Relaxed structures: SrTiO3

In SrTiO3, one Ti atom in 8 was replaced by Al, Fe or Bi. All runs used one cell of 40 atoms, in which the atoms and the lattice relaxed.

Fe substituting for Ti in SrTiO3 (Pm-3m), 1 in 8, spin-polarized, relaxed in PBE:
{"group": "Pm-3m", "cell": {"a": 7.856}, "sites": [["Fe", "1a", 0, 0, 0], ["O", "6e", 0, 0, 0.2484], ["O", "6f", 0.2497, 0.5, 0.5], ["O", "12h", 0, 0.2497, 0.5], ["Sr", "8g", 0.2488, 0.2488, 0.2488], ["Ti", "1b", 0.5, 0.5, 0.5], ["Ti", "3c", 0, 0.5, 0.5], ["Ti", "3d", 0, 0, 0.5]]}

Bi substituting for Ti in SrTiO3 (Pm-3m), 1 in 8, spin-polarized, relaxed in PBE:
{"group": "Pm-3m", "cell": {"a": 7.99}, "sites": [["Bi", "1a", 0, 0, 0], ["O", "6e", 0, 0, 0.2662], ["O", "6f", 0.2518, 0.5, 0.5], ["O", "12h", 0, 0.2526, 0.5], ["Sr", "8g", 0.256, 0.256, 0.256], ["Ti", "1b", 0.5, 0.5, 0.5], ["Ti", "3c", 0, 0.5, 0.5], ["Ti", "3d", 0, 0, 0.5]]}
